Trigonal TlTaF6 from first principles

TlTaF6 was built from RbTaF6 (R-3m) by replacing Rb by Tl.

VASP relaxed the cell in HSE06, with PBE PAW potentials (F, Ta_pv, Tl_d), a 520 eV cutoff, Gaussian smearing of 0.02 eV, 25% exact exchange screened at 0.2 1/Å, and energies, forces and stresses corrected to twice the k-points along each axis by r2SCAN's change. A copy was also relaxed with r2SCAN (VASP) and the machine-learned potential PET-MAD-S 1.6.

Computing times, on virtual CPUs of a shared Intel Xeon server
Method | k-points | One run
HSE06 (VASP) | 3×3×3 | 9.8 min on 6 CPUs
r2SCAN (VASP) | 6×6×6 | 5.1 min on 2 CPUs
OFR2 (VASP) | 6×6×6 | 3.3 min on 2 CPUs
r2SCAN+rVV10 (VASP) | 6×6×6 | 11 min on 2 CPUs
DD-r2SCANH (VASP) | 3×3×3 | 4.4 min on 6 CPUs
HSE06+BSE (VASP) | 4×4×4 | 7.1 min on 16 CPUs
PET-MAD-S 1.6 | n/a | under 1 s on 1 CPU
One run is the wall time to compute the 8-atom cell from scratch, at fixed geometry with those k-points, plus any analysis of its bands, orbitals and charges, which differs between methods. One run of DD-r2SCANH (VASP) leaves out the run for its permittivity. Semilocal runs correct the energies, forces and stresses of HSE06 (VASP) for a coarse k-mesh, and a single run's time leaves them out. The time of a method with +BSE in its name includes its semilocal bands and screening, but not the run whose gap it borrows.

A machine-learned potential finds that this structure, once disturbed, distorts and gains at least 37 meV per atom. Spin-orbit coupling is left out of the properties listed below, though the crystal holds Tl. Optical values are for the mean permittivity over polarisations, from direct transitions, broadened by 0.1 eV or more, and lack excitons, local fields and phonons. They have a k-mesh of their own (10×10×10), which can leave them a few per cent off. For HSE06 they come from its own bands, often on a coarser mesh. The onset of absorption is not the band gap. In tests on known crystals, it was typically 23% too low in PBEsol and 8% too low in r2SCAN, but 9% too high with the hybrid HSE06. The HSE06 k-mesh is coarse, which can put its gap about 0.05 eV off.

The crystal is trigonal (R-3m). Its primitive cell in extended XYZ format, in Å:
8
Lattice="2.8614 1.6521 5.3601 -2.8614 1.6521 5.3601 0 -3.3041 5.3601" pbc="T T T"
F 1.34 -0.774 6.927
F -1.34 0.774 9.153
F 0 1.547 6.927
F 0 -1.547 9.153
F -1.34 -0.774 6.927
F 1.34 0.774 9.153
Tl 0 0 0
Ta 0 0 8.04

Property | HSE06 | r2SCAN | PET-MAD-S 1.6
Band gap (eV) | 7.23 | 5.93 | n/a
Formation energy (eV/atom) | −3.057 | −3.153 | −3.188
Volume per atom (Å³) | 19.00 | 17.15 | 17.40
Onset of strong absorption (10 per μm), in eV | 7.38 | 6.09 | n/a

In HSE06 the gap is indirect. The hybrid DD-r2SCANH in the program VASP disagrees on the onset of strong absorption (10 per μm), giving 9.72 eV. Excitons were added by the Bethe-Salpeter equation (HSE06+BSE, in VASP), on PBEsol bands moved rigidly to the gap of HSE06. In tests, such excitons' binding energies lay up to 35% above those of published calculations. The ions are held still. In a polar crystal their screening weakens the real binding, at times severalfold if it is well under 1 eV. The equation's k-mesh and limited bands can put its refractive index 5% off, or 10% near the absorption edge. HSE06's gap is often 1 to 3 eV too narrow in a wide-gap crystal, and about 1 eV in a thin film, which puts the excitons too low by as much, and an index up to 15% too high. In HSE06+BSE, the lowest direct exciton's binding energy is 3.42 eV, the lowest bright exciton's energy is 4.35 eV, the onset of strong absorption is 5.07 eV and the mean refractive index at 589 nm is 1.70. The binding energy counts from the smallest direct gap, and that exciton is dark or weak.

A sample of this composition has been made, with a cell that fits R-3 (quoted by Mazej et al., 2007).

At 0 K, PET-MAD-S 1.6 finds it unstable, with imaginary vibration at the zone centre (down to 74i cm⁻¹).